Relaxed structures: InSe

Sheets with different numbers of (0001) layers were taken from layered InSe, stacked as in the bulk. Each sheet stands free in vacuum, and its atoms and in-plane lattice relaxed.

A sheet of InSe (P-6m2), 1 layer, relaxed in PBE+D3(BJ) (VASP):
4
Lattice="4.0267 0 0 -2.0133 3.4872 0 0 0 18.3661" pbc="T T F"
Se 2.013 1.162 6.488
In 0 2.325 7.785
In 0 2.325 10.581
Se 2.013 1.162 11.878

A sheet of InSe (P-6m2), 2 layers, relaxed in PBE+D3(BJ) (VASP):
8
Lattice="4.0319 0 0 -2.0159 3.4917 0 0 0 26.6723" pbc="T T F"
Se 2.016 1.164 6.486
In 0 2.328 7.78
In 0 2.328 10.574
Se 2.016 1.164 11.864
Se 0 2.328 14.812
In 0 0 16.1
In 0 0 18.894
Se 0 2.328 20.188

A sheet of InSe (P-6m2), 3 layers, relaxed in PBE+D3(BJ) (VASP):
12
Lattice="4.0347 0 0 -2.0173 3.4941 0 0 0 34.9817" pbc="T T F"
Se 2.017 1.165 6.499
In 0 2.329 7.792
In 0 2.329 10.586
Se 2.017 1.165 11.874
Se 0 2.329 14.809
In 0 0 16.095
In 0 0 18.887
Se 0 2.329 20.172
Se 2.017 1.165 23.108
In 0 2.329 24.396
In 0 2.329 27.19
Se 2.017 1.165 28.482
